Tetragonal Cs2SeF4Cl2 from first principles

The starting structure is a calculated one, made by putting other elements into a structure from the Materials Project or the Crystallography Open Database and relaxing it with the learned potential PET-OMat.

How was it computed?
r2SCAN: meta-GGA DFT (our DFT code), gave the structure
HSE06: hybrid DFT (our DFT code), at the r2SCAN geometry
PBEsol: plane-wave DFT (our DFT code), relaxed for itself

Computing times, on virtual CPUs of a shared AMD EPYC server
Method | k-points | One run
r2SCAN (our DFT code) | 5×5×5 | 40 s on 1 CPU
PBEsol (our DFT code) | 5×5×5 | 34 s on 1 CPU
TPSS (VASP) | 5×5×5 | not given
HSE06 (our DFT code) | 3×3×3 | 39 s on 1 CPU
Hartree-Fock+SOC (our DFT code) | 3×3×3 | 6.2 min on 4 CPUs
One run is the wall time to compute the 9-atom cell from scratch, at fixed geometry with those k-points, plus any analysis of its bands, orbitals and charges, which differs between methods.

A review of the runs doubts the bulk modulus from PBEsol (our DFT code), as the result may have an error that comes from the set-up or the analysis.

Where are the atoms?
data_Cs2SeF4Cl2
_symmetry_space_group_name_H-M 'I4/m'
_symmetry_Int_Tables_number 87
_cell_length_a 7.312
_cell_length_b 7.312
_cell_length_c 9.761
_cell_angle_alpha 90
_cell_angle_beta 90
_cell_angle_gamma 90
loop_
_atom_site_label
_atom_site_fract_x
_atom_site_fract_y
_atom_site_fract_z
F1 0.2611 0.0329 0
Cl1 0 0 0.2532
Se1 0 0 0
Cs1 0 0.5 0.25

What does the calculation predict?
Property | Method and value
Band gap (eV) | r2SCAN gives 3.16, HSE06 gives 3.88, PBEsol gives 3.07
Formation energy (eV/atom) | r2SCAN gives −2.035, PBEsol gives −1.955
Volume per atom (Å³) | r2SCAN gives 28.99, PBEsol gives 28.43
Mean static permittivity | r2SCAN gives 6.9, PBEsol gives 6.5
Bulk modulus (GPa) | PBEsol gives 3

In r2SCAN the gap is direct; the valence edge is mainly Cl p and F p; the conduction edge is mainly Se p and Cl p. Hartree-Fock typically makes a semiconductor's gap 5.9 eV too wide. Hartree-Fock+SOC in our DFT code disagrees on the band gap, giving 9.83 eV. Local-orbital optB88-vdW in the program SIESTA has no result, as its relaxation didn't settle in 14 steps. r2SCAN+D4 in our DFT code has no result, as its relaxation didn't settle in 14 steps.

What is known of its stability?
At 0 K, r2SCAN finds no imaginary vibration at the zone centre. AM05 in the program VASP relaxes the crystal into a higher symmetry, or very nearly so.